Relaxed structures: NaAlS2

In NaAlS2, every Al atom was replaced by Ga or In. Each began in the structure of NaAlS2, and the atoms and the lattice relaxed within its symmetry.

NaAlS2 (P-3m1), relaxed in rSCAN (GPAW):
{"group": "P-3m1", "cell": {"a": 3.54, "c": 6.604}, "sites": [["Al", "1b", 0, 0, 0.5], ["Na", "1a", 0, 0, 0], ["S", "2d", "1/3", "2/3", 0.2992]]}

NaAlS2 (P-3m1), relaxed in WC (SIESTA):
{"group": "P-3m1", "cell": {"a": 3.546, "c": 6.647}, "sites": [["Al", "1b", 0, 0, 0.5], ["Na", "1a", 0, 0, 0], ["S", "2d", "1/3", "2/3", 0.2991]]}

NaGaS2 (P-3m1), relaxed in PBEsol (GPAW):
{"group": "P-3m1", "cell": {"a": 3.585, "c": 6.637}, "sites": [["Ga", "1b", 0, 0, 0.5], ["Na", "1a", 0, 0, 0], ["S", "2d", "1/3", "2/3", 0.2952]]}

NaGaS2 (P-3m1), relaxed in LDA (Quantum ESPRESSO):
{"group": "P-3m1", "cell": {"a": 3.542, "c": 6.526}, "sites": [["Ga", "1b", 0, 0, 0.5], ["Na", "1a", 0, 0, 0], ["S", "2d", "1/3", "2/3", 0.2938]]}

NaGaS2 (P-3m1), relaxed in rSCAN (GPAW):
{"group": "P-3m1", "cell": {"a": 3.592, "c": 6.626}, "sites": [["Ga", "1b", 0, 0, 0.5], ["Na", "1a", 0, 0, 0], ["S", "2d", "1/3", "2/3", 0.2956]]}

NaGaS2 (P-3m1), relaxed in WC (SIESTA):
{"group": "P-3m1", "cell": {"a": 3.599, "c": 6.675}, "sites": [["Ga", "1b", 0, 0, 0.5], ["Na", "1a", 0, 0, 0], ["S", "2d", "1/3", "2/3", 0.2956]]}

NaInS2 (P-3m1), relaxed in PBEsol (GPAW):
{"group": "P-3m1", "cell": {"a": 3.774, "c": 6.756}, "sites": [["In", "1b", 0, 0, 0.5], ["Na", "1a", 0, 0, 0], ["S", "2d", "1/3", "2/3", 0.2818]]}

NaInS2 (P-3m1), relaxed in LDA (Quantum ESPRESSO):
{"group": "P-3m1", "cell": {"a": 3.737, "c": 6.648}, "sites": [["In", "1b", 0, 0, 0.5], ["Na", "1a", 0, 0, 0], ["S", "2d", "1/3", "2/3", 0.2792]]}

NaInS2 (P-3m1), relaxed in WC (SIESTA):
{"group": "P-3m1", "cell": {"a": 3.803, "c": 6.806}, "sites": [["In", "1b", 0, 0, 0.5], ["Na", "1a", 0, 0, 0], ["S", "2d", "1/3", "2/3", 0.2811]]}

NaGaS2 (P-3m1), held on the lattice of NaAlS2, relaxed in r2SCAN (VASP):
{"group": "P-3m1", "cell": {"a": 3.537, "c": 6.589}, "sites": [["Ga", "1b", 0, 0, 0.5], ["Na", "1a", 0, 0, 0], ["S", "2d", "1/3", "2/3", 0.293]]}

NaGaS2 (P-3m1), held on the lattice of NaAlS2, relaxed in PBEsol (GPAW):
{"group": "P-3m1", "cell": {"a": 3.53, "c": 6.613}, "sites": [["Ga", "1b", 0, 0, 0.5], ["Na", "1a", 0, 0, 0], ["S", "2d", "1/3", "2/3", 0.293]]}

NaGaS2 (P-3m1), held on the lattice of NaAlS2, relaxed in LDA (Quantum ESPRESSO):
{"group": "P-3m1", "cell": {"a": 3.497, "c": 6.515}, "sites": [["Ga", "1b", 0, 0, 0.5], ["Na", "1a", 0, 0, 0], ["S", "2d", "1/3", "2/3", 0.2923]]}

NaGaS2 (P-3m1), held on the lattice of NaAlS2, relaxed in rSCAN (GPAW):
{"group": "P-3m1", "cell": {"a": 3.54, "c": 6.604}, "sites": [["Ga", "1b", 0, 0, 0.5], ["Na", "1a", 0, 0, 0], ["S", "2d", "1/3", "2/3", 0.2937]]}

NaGaS2 (P-3m1), held on the lattice of NaAlS2, relaxed in WC (SIESTA):
{"group": "P-3m1", "cell": {"a": 3.546, "c": 6.647}, "sites": [["Ga", "1b", 0, 0, 0.5], ["Na", "1a", 0, 0, 0], ["S", "2d", "1/3", "2/3", 0.2936]]}
